Computed properties of AuZn3 (Pm-3m)

The starting structure is that of AuCu3 (Pm-3m), with Cu replaced by Zn.

PBEsol: plane-wave DFT (VASP), gave the structure
PET-OMAD-S: machine-learned potential, relaxed for itself

Computing times, on virtual CPUs of a shared server
Method | k-points | One run
PBEsol (VASP) | 10×10×10 | 46 s on 1 CPU
LAK (VASP) | 10×10×10 | 3.6 min on 2 CPUs
PET-OMAD-S | n/a | under 1 s on 1 CPU
One run is the wall time to compute the 4-atom cell from scratch, at fixed geometry with those k-points, plus any analysis of its bands, orbitals and charges, which differs between methods.

The density of states is a broadened average over interpolated bands, and can be 20% or more from the value at the Fermi level itself. The Fermi velocity is from interpolated bands, which at times puts it 10 to 20% too low.

Cubic, Pm-3m (No. 221), with a = 3.880 Å
Zn 3c (0, 1/2, 1/2)
Au 1a (0, 0, 0)

At 0 K, PBEsol finds no imaginary vibration at the zone centre.

Property | PBEsol | PET-OMAD-S
Formation energy (eV/atom) | −0.126 | −0.159
Volume per atom (Å³) | 14.60 | 14.52
Bulk modulus (GPa) | 118 | 121
Density of states at E_F (states/eV per atom) | 0.24 | n/a
Shear modulus (GPa) | 25 | 23
Debye temperature from elasticity (K) | 206 | 199
Highest phonon at Γ (cm⁻¹) | 177 | 185
Mean Fermi velocity (10⁵ m/s) | 13.4 | n/a

It has no band gap in PBEsol.